Computed properties of Sc4Ag3Rh (Im-3m)

This crystal was built from ScRh (Pm-3m) by replacing 75% of the Rh by Ag in an ordered pattern.

We optimised the atoms and lattice with plane-wave PBEsol in VASP, keeping the symmetry. For comparison we relaxed it with the machine-learned potential PET-OMAD-S.

Computing times, on virtual CPUs of a shared Intel Xeon server
Method | k-points | One run
PBEsol (VASP) | 8×8×8 | 97 s on 1 CPU
PET-OMAD-S | n/a | under 1 s on 1 CPU
One run is the wall time to compute the 8-atom cell from scratch, at fixed geometry with those k-points, plus any analysis of its bands, orbitals and charges, which differs between methods.

The thermal expansion is from quasi-harmonic theory to first order, for the perfect crystal. Against 85 measured crystals, PBEsol's mean coefficient was typically 8% off in insulators and 12% in metals, mostly too low, and one time in ten a quarter off or more. The phonons were computed in supercells, with k-meshes of their own and a smearing of 0.3 eV. The learned potential's expansion is only a rough guide: typically 10% off PBEsol's, and at times a third or more. A metal's electrons add a small part, which the learned potential leaves out. The heat capacity is that of harmonic phonons and any free electrons at the static lattice, with the work of expansion. Against 97 measured crystals, PBEsol's heat capacity was typically 1.5% off, and one time in ten 5% or more.

Property | Method and value
Formation energy (eV/atom) | PBEsol gives −0.436, PET-OMAD-S gives −0.446
Volume per atom (Å³) | PBEsol gives 18.47, PET-OMAD-S gives 18.38
Mean linear thermal expansion coefficient at 300 K (10⁻⁶/K) | PBEsol gives 14.9, PET-OMAD-S gives 15.6
Heat capacity at constant pressure at 300 K (J/(K·mol of atoms)) | PBEsol gives 25.2, PET-OMAD-S gives 24.6

It has no band gap in PBEsol.

At 0 K, PBEsol finds no imaginary vibration at the zone centre. Its PBEsol energy of mixing from ScRh and ScAg in the Pm-3m structure is +37 meV/atom.

data_Sc4Ag3Rh
_symmetry_space_group_name_H-M 'Im-3m'
_symmetry_Int_Tables_number 229
_cell_length_a 6.661
_cell_length_b 6.661
_cell_length_c 6.661
_cell_angle_alpha 90
_cell_angle_beta 90
_cell_angle_gamma 90
loop_
_atom_site_label
_atom_site_fract_x
_atom_site_fract_y
_atom_site_fract_z
Sc1 0.25 0.25 0.25
Ag1 0 0 0.5
Rh1 0 0 0